Relaxed structures: PtAl

In PtAl, a fraction x of the Pt atoms was replaced by Co. Every composition used one cell of 8 atoms with 4 of these sites, and the atoms and the lattice relaxed.

PtAl (P213), relaxed in HSEsol:
{"group": "P2_13", "cell": {"a": 4.843}, "sites": [["Al", "4a", 0.094, 0.594, 0.906], ["Pt", "4a", 0.0977, 0.0977, 0.0977]]}

CoPt3Al4 (R3), relaxed in r2SCAN:
{"group": "R3", "cell": {"a": 6.817, "c": 8.301}, "sites": [["Al", "3a", 0, 0, 0.3981], ["Al", "9b", 0.0456, 0.2726, 0.8687], ["Co", "3a", 0, 0, 0.103], ["Pt", "9b", 0.0977, 0.6994, 0.2976]]}

CoPt3Al4 (R3), relaxed in r2SCAN+rVV10:
{"group": "R3", "cell": {"a": 6.801, "c": 8.279}, "sites": [["Al", "3a", 0, 0, 0.3979], ["Al", "9b", 0.0455, 0.2724, 0.8688], ["Co", "3a", 0, 0, 0.1028], ["Pt", "9b", 0.0979, 0.6995, 0.2976]]}

CoPt3Al4 (R3), relaxed in HSE06:
{"group": "R3", "cell": {"a": 6.804, "c": 8.297}, "sites": [["Al", "3a", 0, 0, 0.3981], ["Al", "9b", 0.0468, 0.2749, 0.8683], ["Co", "3a", 0, 0, 0.1056], ["Pt", "9b", 0.0959, 0.6965, 0.2972]]}

CoPtAl2 (P21), spin-polarized, relaxed in r2SCAN:
{"group": "P2_1", "cell": {"a": 4.746, "b": 4.769, "c": 4.757, "beta": 90.08}, "sites": [["Al", "2a", 0.1708, 0.0971, 0.9097], ["Al", "2a", 0.3503, 0.4053, 0.3951], ["Co", "2a", 0.3543, 0.6058, 0.893], ["Pt", "2a", 0.1474, 0.8918, 0.3913]]}

CoPtAl2 (P21), spin-polarized, relaxed in r2SCAN+rVV10:
{"group": "P2_1", "cell": {"a": 4.734, "b": 4.757, "c": 4.746, "beta": 90.05}, "sites": [["Al", "2a", 0.1708, 0.0972, 0.9096], ["Al", "2a", 0.3504, 0.4053, 0.395], ["Co", "2a", 0.354, 0.6056, 0.8931], ["Pt", "2a", 0.1474, 0.8919, 0.3915]]}

CoPtAl2 (P21), spin-polarized, relaxed in HSEsol:
{"group": "P2_1", "cell": {"a": 4.732, "b": 4.745, "c": 4.742, "beta": 90.47}, "sites": [["Al", "2a", 0.1722, 0.0962, 0.9096], ["Al", "2a", 0.3498, 0.4051, 0.3955], ["Co", "2a", 0.3534, 0.6071, 0.8905], ["Pt", "2a", 0.1451, 0.8915, 0.3912]]}

CoPtAl2 (P21), spin-polarized, relaxed in HSE06:
{"group": "P2_1", "cell": {"a": 4.774, "b": 4.785, "c": 4.782, "beta": 90.5}, "sites": [["Al", "2a", 0.1713, 0.0967, 0.9093], ["Al", "2a", 0.3493, 0.4049, 0.3957], ["Co", "2a", 0.3527, 0.607, 0.8904], ["Pt", "2a", 0.1454, 0.8915, 0.3913]]}

Co3PtAl4 (R3), spin-polarized, relaxed in PBEsol:
{"group": "R3", "cell": {"a": 6.552, "c": 8.064}, "sites": [["Al", "3a", 0, 0, 0.0826], ["Al", "9b", 0.1019, 0.4032, 0.3077], ["Co", "9b", 0.0256, 0.7614, 0.8678], ["Pt", "3a", 0, 0, 0.3908]]}

Co3PtAl4 (R3), spin-polarized, relaxed in r2SCAN+rVV10:
{"group": "R3", "cell": {"a": 6.587, "c": 8.063}, "sites": [["Al", "3a", 0, 0, 0.4161], ["Al", "9b", 0.0315, 0.2641, 0.8596], ["Co", "9b", 0.0949, 0.6917, 0.2988], ["Pt", "3a", 0, 0, 0.1089]]}

Co3PtAl4 (R3), spin-polarized, relaxed in HSE06 (doubtful):
{"group": "R3", "cell": {"a": 6.677, "c": 8.412}, "sites": [["Al", "3a", 0, 0, 0.1008], ["Al", "9b", 0.1076, 0.4017, 0.3001], ["Co", "9b", 0.0274, 0.7819, 0.8682], ["Pt", "3a", 0, 0, 0.3945]]}

CoAl (P213), relaxed in r2SCAN+rVV10:
{"group": "P2_13", "cell": {"a": 4.539}, "sites": [["Al", "4a", 0.0939, 0.5939, 0.9061], ["Co", "4a", 0.107, 0.107, 0.107]]}

CoAl (P213), relaxed in HSEsol:
{"group": "P2_13", "cell": {"a": 4.501}, "sites": [["Al", "4a", 0.0927, 0.5927, 0.9073], ["Co", "4a", 0.1083, 0.1083, 0.1083]]}

CoAl (P213), relaxed in HSE06:
{"group": "P2_13", "cell": {"a": 4.534}, "sites": [["Al", "4a", 0.0928, 0.5928, 0.9072], ["Co", "4a", 0.1087, 0.1087, 0.1087]]}
